Relaxed structures: AuCu3

In AuCu3, one Cu atom in 24 was replaced by Co or Pt. All runs used one cell of 32 atoms, in which the atoms and the lattice relaxed.

Co substituting for Cu in AuCu3 (Pm-3m), 1 in 24, spin-polarized, relaxed in r2SCAN:
{"group": "P4/mmm", "cell": {"a": 7.478, "c": 7.475}, "sites": [["Au", "4j", 0.2507, 0.2507, 0], ["Au", "4k", 0.2501, 0.2501, 0.5], ["Co", "1a", 0, 0, 0], ["Cu", "1b", 0, 0, 0.5], ["Cu", "1c", 0.5, 0.5, 0], ["Cu", "1d", 0.5, 0.5, 0.5], ["Cu", "2e", 0, 0.5, 0.5], ["Cu", "2f", 0, 0.5, 0], ["Cu", "8s", 0, 0.2497, 0.25], ["Cu", "8t", 0.2499, 0.5, 0.2502]]}

Co substituting for Cu in AuCu3 (Pm-3m), 1 in 24, spin-polarized, relaxed in PBEsol:
{"group": "P4/mmm", "cell": {"a": 7.43, "c": 7.41}, "sites": [["Au", "4j", 0.2497, 0.2497, 0], ["Au", "4k", 0.25, 0.25, 0.5], ["Co", "1a", 0, 0, 0], ["Cu", "1b", 0, 0, 0.5], ["Cu", "1c", 0.5, 0.5, 0], ["Cu", "1d", 0.5, 0.5, 0.5], ["Cu", "2e", 0, 0.5, 0.5], ["Cu", "2f", 0, 0.5, 0], ["Cu", "8s", 0, 0.2476, 0.2488], ["Cu", "8t", 0.2496, 0.5, 0.2496]]}

Co substituting for Cu in AuCu3 (Pm-3m), 1 in 24, spin-polarized, relaxed in HSE06:
{"group": "P4/mmm", "cell": {"a": 7.555, "c": 7.557}, "sites": [["Au", "4j", 0.2508, 0.2508, 0], ["Au", "4k", 0.25, 0.25, 0.5], ["Co", "1a", 0, 0, 0], ["Cu", "1b", 0, 0, 0.5], ["Cu", "1c", 0.5, 0.5, 0], ["Cu", "1d", 0.5, 0.5, 0.5], ["Cu", "2e", 0, 0.5, 0.5], ["Cu", "2f", 0, 0.5, 0], ["Cu", "8s", 0, 0.2506, 0.2503], ["Cu", "8t", 0.2501, 0.5, 0.2503]]}

Pt substituting for Cu in AuCu3 (Pm-3m), 1 in 24, relaxed in r2SCAN:
{"group": "P4/mmm", "cell": {"a": 7.513, "c": 7.468}, "sites": [["Au", "4j", 0.2569, 0.2569, 0], ["Au", "4k", 0.249, 0.249, 0.5], ["Cu", "1b", 0, 0, 0.5], ["Cu", "1c", 0.5, 0.5, 0], ["Cu", "1d", 0.5, 0.5, 0.5], ["Cu", "2e", 0, 0.5, 0.5], ["Cu", "2f", 0, 0.5, 0], ["Cu", "8s", 0, 0.2537, 0.2494], ["Cu", "8t", 0.2496, 0.5, 0.253], ["Pt", "1a", 0, 0, 0]]}

Pt substituting for Cu in AuCu3 (Pm-3m), 1 in 24, relaxed in PBEsol:
{"group": "P4/mmm", "cell": {"a": 7.472, "c": 7.42}, "sites": [["Au", "4j", 0.2566, 0.2566, 0], ["Au", "4k", 0.2491, 0.2491, 0.5], ["Cu", "1b", 0, 0, 0.5], ["Cu", "1c", 0.5, 0.5, 0], ["Cu", "1d", 0.5, 0.5, 0.5], ["Cu", "2e", 0, 0.5, 0.5], ["Cu", "2f", 0, 0.5, 0], ["Cu", "8s", 0, 0.2534, 0.2496], ["Cu", "8t", 0.2498, 0.5, 0.2528], ["Pt", "1a", 0, 0, 0]]}

Pt substituting for Cu in AuCu3 (Pm-3m), 1 in 24, relaxed in HSE06:
{"group": "P4/mmm", "cell": {"a": 7.567, "c": 7.568}, "sites": [["Au", "4j", 0.2563, 0.2563, 0], ["Au", "4k", 0.2494, 0.2494, 0.5], ["Cu", "1b", 0, 0, 0.5], ["Cu", "1c", 0.5, 0.5, 0], ["Cu", "1d", 0.5, 0.5, 0.5], ["Cu", "2e", 0, 0.5, 0.5], ["Cu", "2f", 0, 0.5, 0], ["Cu", "8s", 0, 0.2516, 0.2491], ["Cu", "8t", 0.2493, 0.5, 0.2523], ["Pt", "1a", 0, 0, 0]]}
